Relaxed structures: MoReS4

In MoReS4, every Re atom was replaced by Nb or Ta. Each began in the structure of MoReS4, and the atoms and the lattice relaxed within its symmetry.

MoReS4 (Pmmn), relaxed in r2SCAN+D3(BJ) (our DFT code):
{"group": "Pmmn", "origin": 2, "cell": {"a": 3.143, "b": 12.285, "c": 5.509}, "sites": [["Mo", "2a", 0.25, 0.25, 0.9367], ["Re", "2b", 0.25, 0.75, 0.6021], ["S", "4e", 0.25, 0.1285, 0.5845], ["S", "4e", 0.25, 0.6188, 0.9149]]}

MoReS4 (Pmmn), relaxed in rVV10 (our DFT code):
{"group": "Pmmn", "origin": 2, "cell": {"a": 3.187, "b": 12.384, "c": 5.587}, "sites": [["Mo", "2a", 0.25, 0.25, 0.9373], ["Re", "2b", 0.25, 0.75, 0.602], ["S", "4e", 0.25, 0.1273, 0.5851], ["S", "4e", 0.25, 0.6175, 0.9148]]}

MoReS4 (Pmmn), relaxed in HSE06+D3(BJ) (our DFT code):
{"group": "Pmmn", "origin": 2, "cell": {"a": 3.078, "b": 11.891, "c": 5.406}, "sites": [["Mo", "2a", 0.25, 0.25, 0.9373], ["Re", "2b", 0.25, 0.75, 0.6023], ["S", "4e", 0.25, 0.124, 0.5857], ["S", "4e", 0.25, 0.614, 0.9146]]}

MoReS4 (Pmmn), relaxed in LDA (SIESTA):
{"group": "Pmmn", "origin": 2, "cell": {"a": 3.091, "b": 11.901, "c": 5.404}, "sites": [["Mo", "2a", 0.25, 0.25, 0.9354], ["Re", "2b", 0.25, 0.75, 0.6006], ["S", "4e", 0.25, 0.1219, 0.5852], ["S", "4e", 0.25, 0.6127, 0.9151]]}

MoNbS4 (Pmmn), relaxed in r2SCAN+D3(BJ) (our DFT code):
{"group": "Pmmn", "origin": 2, "cell": {"a": 3.261, "b": 12.156, "c": 5.652}, "sites": [["Mo", "2a", 0.25, 0.25, 0.9153], ["Nb", "2b", 0.25, 0.75, 0.5769], ["S", "4e", 0.25, 0.1219, 0.5899], ["S", "4e", 0.25, 0.6246, 0.9201]]}

MoNbS4 (Pmmn), relaxed in rVV10 (our DFT code):
{"group": "Pmmn", "origin": 2, "cell": {"a": 3.304, "b": 12.252, "c": 5.727}, "sites": [["Mo", "2a", 0.25, 0.25, 0.9155], ["Nb", "2b", 0.25, 0.75, 0.5778], ["S", "4e", 0.25, 0.1212, 0.5894], ["S", "4e", 0.25, 0.6235, 0.9201]]}

MoNbS4 (Pmmn), relaxed in HSE06+D3(BJ) (our DFT code):
{"group": "Pmmn", "origin": 2, "cell": {"a": 3.204, "b": 11.738, "c": 5.551}, "sites": [["Mo", "2a", 0.25, 0.25, 0.9156], ["Nb", "2b", 0.25, 0.75, 0.5747], ["S", "4e", 0.25, 0.1173, 0.5909], ["S", "4e", 0.25, 0.6205, 0.9195]]}

MoNbS4 (Pmmn), relaxed in LDA (SIESTA):
{"group": "Pmmn", "origin": 2, "cell": {"a": 3.215, "b": 11.729, "c": 5.571}, "sites": [["Mo", "2a", 0.25, 0.25, 0.9161], ["Nb", "2b", 0.25, 0.75, 0.578], ["S", "4e", 0.25, 0.1167, 0.59], ["S", "4e", 0.25, 0.619, 0.92]]}

MoTaS4 (Pmmn), relaxed in r2SCAN+D3(BJ) (our DFT code):
{"group": "Pmmn", "origin": 2, "cell": {"a": 3.256, "b": 12.195, "c": 5.644}, "sites": [["Mo", "2a", 0.25, 0.25, 0.9162], ["S", "4e", 0.25, 0.1226, 0.5879], ["S", "4e", 0.25, 0.6247, 0.9192], ["Ta", "2b", 0.25, 0.75, 0.5785]]}

MoTaS4 (Pmmn), relaxed in rVV10 (our DFT code):
{"group": "Pmmn", "origin": 2, "cell": {"a": 3.299, "b": 12.286, "c": 5.72}, "sites": [["Mo", "2a", 0.25, 0.25, 0.9165], ["S", "4e", 0.25, 0.1218, 0.5876], ["S", "4e", 0.25, 0.6235, 0.9194], ["Ta", "2b", 0.25, 0.75, 0.5795]]}

MoTaS4 (Pmmn), relaxed in HSE06+D3(BJ) (our DFT code):
{"group": "Pmmn", "origin": 2, "cell": {"a": 3.206, "b": 11.761, "c": 5.556}, "sites": [["Mo", "2a", 0.25, 0.25, 0.9166], ["S", "4e", 0.25, 0.1177, 0.59], ["S", "4e", 0.25, 0.6204, 0.9196], ["Ta", "2b", 0.25, 0.75, 0.576]]}

MoTaS4 (Pmmn), relaxed in LDA (SIESTA):
{"group": "Pmmn", "origin": 2, "cell": {"a": 3.208, "b": 11.739, "c": 5.56}, "sites": [["Mo", "2a", 0.25, 0.25, 0.9158], ["S", "4e", 0.25, 0.1174, 0.5867], ["S", "4e", 0.25, 0.6188, 0.9203], ["Ta", "2b", 0.25, 0.75, 0.581]]}

MoNbS4 (Pmmn), held on the lattice of MoReS4, relaxed in r2SCAN+D3(BJ) (our DFT code):
{"group": "Pmmn", "origin": 2, "cell": {"a": 3.143, "b": 12.285, "c": 5.509}, "sites": [["Mo", "2a", 0.25, 0.25, 0.9151], ["Nb", "2b", 0.25, 0.75, 0.5777], ["S", "4e", 0.25, 0.1201, 0.5895], ["S", "4e", 0.25, 0.623, 0.9192]]}

MoNbS4 (Pmmn), held on the lattice of MoReS4, relaxed in rVV10 (our DFT code):
{"group": "Pmmn", "origin": 2, "cell": {"a": 3.187, "b": 12.385, "c": 5.587}, "sites": [["Mo", "2a", 0.25, 0.25, 0.9155], ["Nb", "2b", 0.25, 0.75, 0.5785], ["S", "4e", 0.25, 0.1195, 0.5892], ["S", "4e", 0.25, 0.622, 0.9191]]}

MoNbS4 (Pmmn), held on the lattice of MoReS4, relaxed in HSE06+D3(BJ) (our DFT code):
{"group": "Pmmn", "origin": 2, "cell": {"a": 3.078, "b": 11.892, "c": 5.405}, "sites": [["Mo", "2a", 0.25, 0.25, 0.9134], ["Nb", "2b", 0.25, 0.75, 0.5769], ["S", "4e", 0.25, 0.1153, 0.5887], ["S", "4e", 0.25, 0.619, 0.9194]]}

MoNbS4 (Pmmn), held on the lattice of MoReS4, relaxed in LDA (SIESTA):
{"group": "Pmmn", "origin": 2, "cell": {"a": 3.091, "b": 11.901, "c": 5.404}, "sites": [["Mo", "2a", 0.25, 0.25, 0.9147], ["Nb", "2b", 0.25, 0.75, 0.5799], ["S", "4e", 0.25, 0.1145, 0.5882], ["S", "4e", 0.25, 0.6173, 0.9199]]}
